Crystal record: RhCo4 (Immm)

The starting structure is that of Co (Fm-3m), with 1/5 of the Co replaced by Rh in one ordered arrangement.

How was it computed?
Structure relaxed by PBEsol in the program VASP. Relaxed separately: the machine-learned potential MACE-MPA-0.

Computing times, on virtual CPUs of a shared server
Method | k-points | One run
PBEsol (VASP) | 14×14×14 | 2.9 min on 6 CPUs
MACE-MPA-0 | n/a | under 1 s on 1 CPU
One run is the wall time to compute the 5-atom cell from scratch, at fixed geometry with those k-points, plus any analysis of its bands, orbitals and charges, which differs between methods.

The density of states is a broadened average over interpolated bands, and can be 20% or more from the value at the Fermi level itself. Bulk RhCo4 was computed with parallel spins. At its relaxed geometry under PBEsol, the lower of two antiparallel starts ends within 15 meV per magnetic atom, so the true order is left open.

Where are the atoms?
The crystal is orthorhombic (Immm). Its primitive cell in fractional coordinates:
a, b, c = 2.536, 3.487, 6.669 Å; α, β, γ = 105.15°, 100.96°, 90°
Co 0.3922 0.3922 0.7844
Co 0.797 0.797 0.5939
Co 0.203 0.203 0.4061
Co 0.6078 0.6078 0.2156
Rh 0 0 0

What does the calculation predict?
Property | Method and value
Formation energy (eV/atom) | PBEsol gives 0.062, MACE-MPA-0 gives 0.044
Spin moment per atom (μB) | PBEsol gives 1.45
Volume per atom (Å³) | PBEsol gives 11.16, MACE-MPA-0 gives 11.79
Bulk modulus (GPa) | MACE-MPA-0 gives 210
Density of states at E_F (states/eV per atom) | PBEsol gives 1.30

It has no band gap in PBEsol, and the states at the Fermi level are mainly Co d and Rh d.

What is known of its stability?
At 0 K, MACE-MPA-0 finds no imaginary vibration in a supercell of 80 atoms. In PBEsol it is unstable against its elements.